Relaxed structures: LiBa2Fe2N3

In LiBa2Fe2N3, one N atom in 12 (6-fold site) was replaced by C or O. All runs used one cell of 32 atoms, in which the atoms and the lattice relaxed.

LiBa2Fe2N3 (C2/c), spin-polarized, relaxed in PBEsol:
{"group": "C2/c", "cell": {"a": 6.738, "b": 11.589, "c": 6.599, "beta": 91.39}, "sites": [["Ba", "8f", 0.248, 0.0707, 0.4045], ["Fe", "8f", 0.1363, 0.2935, 0.1068], ["Li", "4e", 0, 0.1938, 0.75], ["N", "4e", 0, 0.3993, 0.25], ["N", "8f", 0.1415, 0.1455, 0.0059]]}

C substituting for N (6-fold site) in LiBa2Fe2N3 (C2/c), 1 in 12, spin-polarized, relaxed in PBEsol:
32
Lattice="-6.7544 -0.0011 0.0199 3.1613 -5.7813 6.6451 3.1632 5.7811 6.644" pbc="T T T"
N -3.469 -1.153 1.722
Ba -5.15 0.824 2.69
N -1.024 1.695 3.242
N 0.84 -1.688 3.382
Ba -1.764 -0.872 3.945
Fe 0.785 -3.412 4.046
Fe -2.48 2.394 3.97
Li -3.539 -3.568 5.001
C -3.537 1.398 5
Li -0.161 2.201 4.99
Fe -1.11 -3.413 5.937
Ba 1.44 -0.872 6.037
Fe 2.16 2.394 6.01
Ba -1.899 4.945 6.027
N -1.164 -1.689 6.601
N 2.149 4.09 6.64
N -2.631 -4.113 6.686
N 0.703 1.696 6.739
Ba 1.453 -4.966 7.291
Fe -2.678 -2.392 7.343
Ba -1.926 0.823 7.311
Fe 0.639 3.407 7.435
Li -0.27 -2.247 8.315
N 3.146 -1.147 8.261
Li 3.11 3.534 8.311
Fe 2.202 -2.374 9.191
Ba 1.388 0.814 9.335
Fe -1.238 3.388 9.304
N 0.692 -1.691 9.986
N -1.285 1.668 9.96
Ba 4.739 -0.835 10.599
N 3.001 1.14 11.636

O substituting for N (6-fold site) in LiBa2Fe2N3 (C2/c), 1 in 12, spin-polarized, relaxed in PBEsol:
32
Lattice="-6.7295 -0.0004 -0.044 3.2116 -5.792 6.5799 3.2122 5.7926 6.5801" pbc="T T T"
N -3.387 -1.165 1.601
Ba -5.103 0.843 2.645
N 0.879 -1.669 3.321
N -1.053 1.685 3.26
Ba -1.751 -0.831 3.892
Fe 0.821 -3.388 3.981
Fe -2.589 2.423 3.961
Li -3.48 -3.541 4.896
O -3.479 1.011 4.899
Li -0.115 2.288 4.918
Fe -1.051 -3.39 5.855
Ba 1.522 -0.832 5.945
Fe 2.357 2.42 5.88
Ba -1.818 4.985 5.924
N -1.108 -1.67 6.516
N 2.302 4.093 6.534
N -2.568 -4.103 6.587
N 0.821 1.685 6.577
Ba -1.855 0.842 7.148
Ba 1.537 -4.971 7.192
Fe -2.627 -2.383 7.245
Fe 0.766 3.386 7.24
Li -0.214 -2.257 8.201
N 3.159 -1.164 8.235
Li 3.196 3.537 8.218
Fe -1.118 3.408 9.127
Fe 2.22 -2.408 9.175
Ba 1.447 0.82 9.225
N -1.18 1.689 9.785
N 0.682 -1.699 9.884
Ba 4.799 -0.806 10.493
N 3.098 1.167 11.498
